Relaxed structures: Ta2SnO6

In Ta2SnO6, a fraction x of the Ta atoms was replaced by Nb. Every composition used one cell of 9 atoms with 2 of these sites, and the atoms and the lattice relaxed.

Ta2SnO6 (C2/m), relaxed in BLYP (SIESTA):
{"group": "C2/m", "cell": {"a": 10.23, "b": 3.899, "c": 7.649, "beta": 114.86}, "sites": [["O", "4i", 0.0146, 0, 0.6765], ["O", "4i", 0.1745, 0.5, 0.1366], ["O", "4i", 0.1997, 0.5, 0.5635], ["Sn", "2a", 0, 0, 0], ["Ta", "4i", 0.1763, 0, 0.6191]]}

TaNbSnO6 (Cm), relaxed in HSE06 (VASP) (doubtful: two programs disagree under PBEsol):
{"group": "Cm", "cell": {"a": 9.953, "b": 3.839, "c": 7.671, "beta": 113.57}, "sites": [["Nb", "2a", 0.1856, 0, 0.6243], ["O", "2a", 0.0101, 0, 0.6478], ["O", "2a", 0.1621, 0.5, 0.1567], ["O", "2a", 0.2056, 0.5, 0.5627], ["O", "2a", 0.3042, 0, 0.4343], ["O", "2a", 0.3131, 0, 0.8627], ["O", "2a", 0.4778, 0.5, 0.296], ["Sn", "2a", 0.0134, 0, 0.0317], ["Ta", "2a", 0.3281, 0.5, 0.3839]]}

TaNbSnO6 (Cm), relaxed in PBEsol (GPAW) (doubtful: two programs disagree under PBEsol):
{"group": "Cm", "cell": {"a": 9.957, "b": 3.84, "c": 7.466, "beta": 114.77}, "sites": [["Nb", "2a", 0.3187, 0.5, 0.3768], ["O", "2a", 0.0164, 0, 0.6931], ["O", "2a", 0.1793, 0.5, 0.1304], ["O", "2a", 0.1971, 0.5, 0.5665], ["O", "2a", 0.2957, 0, 0.4357], ["O", "2a", 0.3369, 0, 0.8613], ["O", "2a", 0.4875, 0.5, 0.3358], ["Sn", "2a", 0.4941, 0.5, 0.9824], ["Ta", "2a", 0.1742, 0, 0.618]]}

TaNbSnO6 (Cm), relaxed in r2SCAN (VASP) (doubtful: two programs disagree under PBEsol):
{"group": "Cm", "cell": {"a": 9.964, "b": 3.845, "c": 7.595, "beta": 113.82}, "sites": [["Nb", "2a", 0.3152, 0.5, 0.3742], ["O", "2a", 0.0195, 0, 0.7022], ["O", "2a", 0.1849, 0.5, 0.13], ["O", "2a", 0.1955, 0.5, 0.5668], ["O", "2a", 0.2947, 0, 0.4364], ["O", "2a", 0.3384, 0, 0.8501], ["O", "2a", 0.4903, 0.5, 0.3475], ["Sn", "2a", 0.4893, 0.5, 0.9743], ["Ta", "2a", 0.1724, 0, 0.6186]]}

TaNbSnO6 (Cm), relaxed in BLYP (SIESTA):
{"group": "Cm", "cell": {"a": 10.232, "b": 3.901, "c": 7.669, "beta": 114.5}, "sites": [["Nb", "2a", 0.3203, 0.5, 0.3766], ["O", "2a", 0.0185, 0, 0.6883], ["O", "2a", 0.179, 0.5, 0.1326], ["O", "2a", 0.1969, 0.5, 0.5661], ["O", "2a", 0.2969, 0, 0.4371], ["O", "2a", 0.3308, 0, 0.8594], ["O", "2a", 0.4869, 0.5, 0.3329], ["Sn", "2a", 0.4956, 0.5, 0.9872], ["Ta", "2a", 0.1751, 0, 0.6198]]}

Nb2SnO6 (C2/m), relaxed in PBEsol (GPAW) (doubtful: two programs disagree under PBEsol):
{"group": "C2/m", "cell": {"a": 9.952, "b": 3.83, "c": 7.372, "beta": 114.92}, "sites": [["Nb", "4i", 0.1782, 0, 0.6232], ["O", "4i", 0.0157, 0, 0.6809], ["O", "4i", 0.1706, 0.5, 0.1299], ["O", "4i", 0.201, 0.5, 0.5668], ["Sn", "2a", 0, 0, 0]]}

Nb2SnO6 (C2/m), relaxed in r2SCAN (VASP) (doubtful: two programs disagree under PBEsol):
{"group": "C2/m", "cell": {"a": 10.008, "b": 3.849, "c": 7.42, "beta": 114.67}, "sites": [["Nb", "4i", 0.178, 0, 0.6234], ["O", "4i", 0.0149, 0, 0.6802], ["O", "4i", 0.1714, 0.5, 0.1305], ["O", "4i", 0.2006, 0.5, 0.5664], ["Sn", "2a", 0, 0, 0]]}

Nb2SnO6 (C2/m), relaxed in BLYP (SIESTA):
{"group": "C2/m", "cell": {"a": 10.249, "b": 3.905, "c": 7.625, "beta": 114.52}, "sites": [["Nb", "4i", 0.1779, 0, 0.6236], ["O", "4i", 0.0168, 0, 0.6796], ["O", "4i", 0.1728, 0.5, 0.1336], ["O", "4i", 0.2002, 0.5, 0.5654], ["Sn", "2a", 0, 0, 0]]}
